Relaxed structures: In7GaSe6S2

One point defect at a time was put into In7GaSe6S2: S vacancy (site 2 of 2); Ga-on-In antisite (site 7 of 7); S interstitial. The perfect cell has 48 atoms. Its lattice was held, and the atoms relaxed.

In7GaSe6S2 (P3m1), relaxed in r2SCAN+D3(BJ):
{"group": "P3m1", "cell": {"a": 3.948, "c": 33.42}, "sites": [["Ga", "1a", 0, 0, 0.1668], ["In", "1a", 0, 0, 0.0886], ["In", "1a", 0, 0, 0.5828], ["In", "1a", 0, 0, 0.6664], ["In", "1b", "1/3", "2/3", 0.3343], ["In", "1b", "1/3", "2/3", 0.4175], ["In", "1b", "1/3", "2/3", 0.8319], ["In", "1b", "1/3", "2/3", 0.9151], ["S", "1b", "1/3", "2/3", 0.5493], ["S", "1b", "1/3", "2/3", 0.6999], ["Se", "1a", 0, 0, 0.2952], ["Se", "1a", 0, 0, 0.4564], ["Se", "1a", 0, 0, 0.7929], ["Se", "1a", 0, 0, 0.9541], ["Se", "1b", "1/3", "2/3", 0.0497], ["Se", "1b", "1/3", "2/3", 0.199]]}

In7GaSe6S2 (P3m1), relaxed in rVV10:
{"group": "P3m1", "cell": {"a": 4.035, "c": 33.291}, "sites": [["Ga", "1a", 0, 0, 0.1676], ["In", "1a", 0, 0, 0.0875], ["In", "1a", 0, 0, 0.5819], ["In", "1a", 0, 0, 0.6673], ["In", "1b", "1/3", "2/3", 0.3335], ["In", "1b", "1/3", "2/3", 0.4186], ["In", "1b", "1/3", "2/3", 0.8309], ["In", "1b", "1/3", "2/3", 0.916], ["S", "1b", "1/3", "2/3", 0.5479], ["S", "1b", "1/3", "2/3", 0.7013], ["Se", "1a", 0, 0, 0.2936], ["Se", "1a", 0, 0, 0.4583], ["Se", "1a", 0, 0, 0.7911], ["Se", "1a", 0, 0, 0.9559], ["Se", "1b", "1/3", "2/3", 0.0477], ["Se", "1b", "1/3", "2/3", 0.2007]]}

In7GaSe6S2 (P3m1), relaxed in r2SCAN+D4:
{"group": "P3m1", "cell": {"a": 3.954, "c": 33.606}, "sites": [["Ga", "1a", 0, 0, 0.8333], ["In", "1a", 0, 0, 0.3338], ["In", "1a", 0, 0, 0.417], ["In", "1a", 0, 0, 0.9112], ["In", "1c", "2/3", "1/3", 0.0851], ["In", "1c", "2/3", "1/3", 0.1679], ["In", "1c", "2/3", "1/3", 0.5828], ["In", "1c", "2/3", "1/3", 0.6656], ["S", "1c", "2/3", "1/3", 0.3005], ["S", "1c", "2/3", "1/3", 0.4503], ["Se", "1a", 0, 0, 0.0463], ["Se", "1a", 0, 0, 0.2067], ["Se", "1a", 0, 0, 0.5441], ["Se", "1a", 0, 0, 0.7044], ["Se", "1c", "2/3", "1/3", 0.8013], ["Se", "1c", "2/3", "1/3", 0.9498]]}

A neutral S vacancy (site 2 of 2) in In7GaSe6S2 (P3m1), 48-atom cell, relaxed in r2SCAN+D3(BJ):
{"group": "P31m", "cell": {"a": 6.838, "c": 33.42}, "sites": [["Ga", "3c", 0, 0.3333, 0.8322], ["In", "1a", 0, 0, 0.0866], ["In", "1a", 0, 0, 0.1701], ["In", "1a", 0, 0, 0.5802], ["In", "1a", 0, 0, 0.6633], ["In", "2b", "1/3", "2/3", 0.0861], ["In", "2b", "1/3", "2/3", 0.1694], ["In", "2b", "1/3", "2/3", 0.578], ["In", "2b", "1/3", "2/3", 0.6616], ["In", "3c", 0, 0.2905, 0.4224], ["In", "3c", 0, 0.3204, 0.3376], ["In", "3c", 0, 0.3332, 0.9106], ["S", "1a", 0, 0, 0.2993], ["S", "2b", "1/3", "2/3", 0.3066], ["S", "2b", "1/3", "2/3", 0.4494], ["Se", "1a", 0, 0, 0.7998], ["Se", "1a", 0, 0, 0.9495], ["Se", "2b", "1/3", "2/3", 0.7999], ["Se", "2b", "1/3", "2/3", 0.9495], ["Se", "3c", 0, 0.3292, 0.5397], ["Se", "3c", 0, 0.3327, 0.0471], ["Se", "3c", 0, 0.3345, 0.2087], ["Se", "3c", 0, 0.3358, 0.7012]]}

A neutral S vacancy (site 2 of 2) in In7GaSe6S2 (P3m1), 48-atom cell, relaxed in rVV10:
{"group": "P31m", "cell": {"a": 6.988, "c": 33.291}, "sites": [["Ga", "3c", 0, 0.3333, 0.8313], ["In", "1a", 0, 0, 0.086], ["In", "1a", 0, 0, 0.1714], ["In", "1a", 0, 0, 0.5795], ["In", "1a", 0, 0, 0.6644], ["In", "2b", "1/3", "2/3", 0.0854], ["In", "2b", "1/3", "2/3", 0.1706], ["In", "2b", "1/3", "2/3", 0.5765], ["In", "2b", "1/3", "2/3", 0.6621], ["In", "3c", 0, 0.2901, 0.4239], ["In", "3c", 0, 0.321, 0.3369], ["In", "3c", 0, 0.3332, 0.9116], ["S", "1a", 0, 0, 0.2979], ["S", "2b", "1/3", "2/3", 0.3052], ["S", "2b", "1/3", "2/3", 0.4505], ["Se", "1a", 0, 0, 0.7979], ["Se", "1a", 0, 0, 0.9515], ["Se", "2b", "1/3", "2/3", 0.798], ["Se", "2b", "1/3", "2/3", 0.9514], ["Se", "3c", 0, 0.3278, 0.5375], ["Se", "3c", 0, 0.3324, 0.0455], ["Se", "3c", 0, 0.3349, 0.2108], ["Se", "3c", 0, 0.3366, 0.7028]]}

A neutral S vacancy (site 2 of 2) in In7GaSe6S2 (P3m1), 48-atom cell, relaxed in r2SCAN+D4:
{"group": "P31m", "cell": {"a": 6.848, "c": 33.606}, "sites": [["Ga", "3c", 0, 0.3333, 0.8323], ["In", "1a", 0, 0, 0.0867], ["In", "1a", 0, 0, 0.1698], ["In", "1a", 0, 0, 0.5804], ["In", "1a", 0, 0, 0.6631], ["In", "2b", "1/3", "2/3", 0.0863], ["In", "2b", "1/3", "2/3", 0.1693], ["In", "2b", "1/3", "2/3", 0.5784], ["In", "2b", "1/3", "2/3", 0.6615], ["In", "3c", 0, 0.2913, 0.4221], ["In", "3c", 0, 0.3207, 0.3377], ["In", "3c", 0, 0.3333, 0.9103], ["S", "1a", 0, 0, 0.2997], ["S", "2b", "1/3", "2/3", 0.3069], ["S", "2b", "1/3", "2/3", 0.4491], ["Se", "1a", 0, 0, 0.8001], ["Se", "1a", 0, 0, 0.949], ["Se", "2b", "1/3", "2/3", 0.8002], ["Se", "2b", "1/3", "2/3", 0.9489], ["Se", "3c", 0, 0.3295, 0.5402], ["Se", "3c", 0, 0.3327, 0.0476], ["Se", "3c", 0, 0.3344, 0.2082], ["Se", "3c", 0, 0.3356, 0.7009]]}

A neutral Ga-on-In antisite (site 7 of 7) in In7GaSe6S2 (P3m1), 48-atom cell, relaxed in r2SCAN+D3(BJ):
{"group": "P31m", "cell": {"a": 6.838, "c": 33.42}, "sites": [["Ga", "1a", 0, 0, 0.5812], ["Ga", "3c", 0, 0.3335, 0.8324], ["In", "1a", 0, 0, 0.0849], ["In", "1a", 0, 0, 0.1682], ["In", "1a", 0, 0, 0.6603], ["In", "2b", "1/3", "2/3", 0.085], ["In", "2b", "1/3", "2/3", 0.1682], ["In", "2b", "1/3", "2/3", 0.5828], ["In", "2b", "1/3", "2/3", 0.6657], ["In", "3c", 0, 0.3336, 0.9107], ["In", "3c", 0, 0.334, 0.3345], ["In", "3c", 0, 0.3341, 0.4182], ["S", "1a", 0, 0, 0.3013], ["S", "1a", 0, 0, 0.4513], ["S", "2b", "1/3", "2/3", 0.3009], ["S", "2b", "1/3", "2/3", 0.452], ["Se", "1a", 0, 0, 0.8003], ["Se", "1a", 0, 0, 0.9496], ["Se", "2b", "1/3", "2/3", 0.8001], ["Se", "2b", "1/3", "2/3", 0.9497], ["Se", "3c", 0, 0.3156, 0.5459], ["Se", "3c", 0, 0.3255, 0.7029], ["Se", "3c", 0, 0.3333, 0.2073], ["Se", "3c", 0, 0.3333, 0.0459]]}

A neutral Ga-on-In antisite (site 7 of 7) in In7GaSe6S2 (P3m1), 48-atom cell, relaxed in rVV10:
{"group": "P31m", "cell": {"a": 6.988, "c": 33.291}, "sites": [["Ga", "1a", 0, 0, 0.5803], ["Ga", "3c", 0, 0.3334, 0.8315], ["In", "1a", 0, 0, 0.0841], ["In", "1a", 0, 0, 0.1692], ["In", "1a", 0, 0, 0.6612], ["In", "2b", "1/3", "2/3", 0.0841], ["In", "2b", "1/3", "2/3", 0.1692], ["In", "2b", "1/3", "2/3", 0.5817], ["In", "2b", "1/3", "2/3", 0.6665], ["In", "3c", 0, 0.3336, 0.9117], ["In", "3c", 0, 0.334, 0.3337], ["In", "3c", 0, 0.3342, 0.4192], ["S", "1a", 0, 0, 0.3], ["S", "1a", 0, 0, 0.4528], ["S", "2b", "1/3", "2/3", 0.2996], ["S", "2b", "1/3", "2/3", 0.4536], ["Se", "1a", 0, 0, 0.7984], ["Se", "1a", 0, 0, 0.9514], ["Se", "2b", "1/3", "2/3", 0.7983], ["Se", "2b", "1/3", "2/3", 0.9515], ["Se", "3c", 0, 0.3157, 0.544], ["Se", "3c", 0, 0.3258, 0.7046], ["Se", "3c", 0, 0.3333, 0.2091], ["Se", "3c", 0, 0.3334, 0.0441]]}

A neutral Ga-on-In antisite (site 7 of 7) in In7GaSe6S2 (P3m1), 48-atom cell, relaxed in r2SCAN+D4:
{"group": "P31m", "cell": {"a": 6.848, "c": 33.606}, "sites": [["Ga", "1a", 0, 0, 0.5815], ["Ga", "3c", 0, 0.3334, 0.8325], ["In", "1a", 0, 0, 0.0851], ["In", "1a", 0, 0, 0.1681], ["In", "1a", 0, 0, 0.6602], ["In", "2b", "1/3", "2/3", 0.0851], ["In", "2b", "1/3", "2/3", 0.1681], ["In", "2b", "1/3", "2/3", 0.5831], ["In", "2b", "1/3", "2/3", 0.6656], ["In", "3c", 0, 0.3336, 0.9104], ["In", "3c", 0, 0.3339, 0.3348], ["In", "3c", 0, 0.334, 0.4181], ["S", "1a", 0, 0, 0.3017], ["S", "1a", 0, 0, 0.451], ["S", "2b", "1/3", "2/3", 0.3014], ["S", "2b", "1/3", "2/3", 0.4516], ["Se", "1a", 0, 0, 0.8006], ["Se", "1a", 0, 0, 0.949], ["Se", "2b", "1/3", "2/3", 0.8004], ["Se", "2b", "1/3", "2/3", 0.9492], ["Se", "3c", 0, 0.3156, 0.5464], ["Se", "3c", 0, 0.3256, 0.7026], ["Se", "3c", 0, 0.3333, 0.2069], ["Se", "3c", 0, 0.3333, 0.0464]]}

A neutral S interstitial in In7GaSe6S2 (P3m1), 48-atom cell, relaxed in r2SCAN+D3(BJ):
49
Lattice="0 6.8384 0 -5.9222 -3.4192 0 0 0 33.4204" pbc="T T T"
Se -3.99 -0.095 1.618
Se -2.013 3.324 1.618
Se -0.04 6.74 1.641
In -2.019 1.047 2.924
In -3.984 4.466 2.924
In -0.04 4.457 2.928
In -2.019 1.072 5.699
In -3.984 4.491 5.699
In -0.04 4.483 5.702
Se -3.988 -0.07 7.004
Se -2.015 3.349 7.004
Se -0.04 6.769 6.99
S -3.988 -2.263 10.019
S -2.015 1.156 10.019
S -0.04 4.575 10.021
In -3.988 0.016 11.134
In -0.04 0.018 11.132
In -2.015 3.436 11.134
In -3.988 0.039 13.921
In -0.04 0.04 13.919
In -2.015 3.458 13.921
S -3.989 -2.24 15.039
S -2.013 1.179 15.039
S -0.04 4.6 15.034
Se -4.002 0.158 18.043
Se -2.001 3.577 18.043
Se -0.04 0.144 18.089
In -3.969 -2.12 19.341
In -2.034 1.299 19.341
In -0.04 4.697 19.384
In -3.941 -2.063 22.111
In -2.062 1.357 22.111
In -0.04 4.724 22.167
Se -0.04 0.24 23.354
Se -3.975 0.178 23.467
Se -2.028 3.597 23.467
Se -0.04 5.321 25.957
Se -2.225 1.035 26.963
Se -3.778 4.454 26.963
S -0.04 3.459 27.105
Ga -0.04 0.009 27.803
Ga -3.864 -0.294 28.171
Ga -2.139 3.125 28.171
In -0.04 6.598 30.457
In -3.966 -0.249 30.748
In -2.037 3.17 30.748
Se -0.04 4.399 31.907
Se -1.929 0.855 31.958
Se -4.074 4.274 31.958

A neutral S interstitial in In7GaSe6S2 (P3m1), 48-atom cell, relaxed in rVV10:
49
Lattice="0 6.9883 0 -6.0521 -3.4942 0 0 0 33.291" pbc="T T T"
Se -4.078 -0.094 1.561
Se -2.056 3.4 1.561
Se -0.041 6.89 1.583
In -2.063 1.073 2.889
In -4.071 4.567 2.889
In -0.041 4.559 2.895
In -2.063 1.101 5.711
In -4.071 4.595 5.711
In -0.041 4.586 5.716
Se -4.074 -0.067 7.037
Se -2.06 3.427 7.037
Se -0.041 6.923 7.023
S -4.076 -2.311 9.938
S -2.059 1.183 9.938
S -0.041 4.677 9.939
In -4.076 0.019 11.063
In -0.041 0.02 11.062
In -2.059 3.513 11.063
In -4.075 0.044 13.895
In -0.041 0.045 13.893
In -2.059 3.538 13.895
S -4.077 -2.285 15.023
S -2.057 1.209 15.023
S -0.041 4.705 15.02
Se -4.086 0.15 17.915
Se -2.049 3.644 17.915
Se -0.041 0.142 17.962
In -4.057 -2.174 19.239
In -2.078 1.32 19.239
In -0.041 4.791 19.267
In -4.017 -2.117 22.057
In -2.117 1.377 22.057
In -0.041 4.807 22.094
Se -0.041 0.233 23.301
Se -4.068 0.168 23.439
Se -2.067 3.662 23.439
Se -0.041 5.425 25.799
Se -2.273 1.067 26.788
Se -3.861 4.561 26.788
S -0.041 3.521 26.974
Ga -0.041 0.016 27.665
Ga -3.933 -0.297 28.038
Ga -2.201 3.197 28.038
In -0.041 6.752 30.367
In -4.049 -0.248 30.661
In -2.085 3.246 30.661
Se -0.041 4.499 31.836
Se -1.971 0.882 31.896
Se -4.163 4.376 31.896

A neutral S interstitial in In7GaSe6S2 (P3m1), 48-atom cell, relaxed in r2SCAN+D4:
49
Lattice="0 6.8478 0 -5.9304 -3.4239 0 0 0 33.6058" pbc="T T T"
Se -3.995 -0.096 1.643
Se -2.016 3.328 1.643
Se -0.04 6.75 1.663
In -2.021 1.048 2.947
In -3.99 4.471 2.947
In -0.04 4.464 2.95
In -2.022 1.071 5.725
In -3.99 4.495 5.725
In -0.04 4.487 5.728
Se -3.993 -0.073 7.028
Se -2.018 3.351 7.028
Se -0.04 6.776 7.016
S -3.994 -2.265 10.087
S -2.017 1.159 10.087
S -0.04 4.582 10.089
In -3.993 0.017 11.201
In -0.04 0.018 11.2
In -2.018 3.441 11.201
In -3.993 0.038 13.992
In -0.04 0.039 13.99
In -2.018 3.462 13.992
S -3.995 -2.244 15.108
S -2.016 1.18 15.108
S -0.04 4.605 15.104
Se -0.04 0.15 18.201
Se -4.007 0.163 18.158
Se -2.004 3.587 18.158
In -3.976 -2.118 19.455
In -2.035 1.306 19.455
In -0.04 4.71 19.495
In -3.951 -2.063 22.229
In -2.06 1.361 22.229
In -0.04 4.736 22.281
Se -0.04 0.241 23.476
Se -3.981 0.184 23.58
Se -2.03 3.607 23.58
Se -0.04 5.329 26.114
Se -2.227 1.034 27.129
Se -3.784 4.458 27.129
S -0.04 3.464 27.257
Ga -0.04 0.002 27.966
Ga -3.873 -0.295 28.332
Ga -2.138 3.129 28.332
In -0.04 6.602 30.622
In -3.974 -0.251 30.91
In -2.038 3.173 30.91
Se -1.933 0.853 32.119
Se -4.078 4.277 32.119
Se -0.04 4.401 32.074
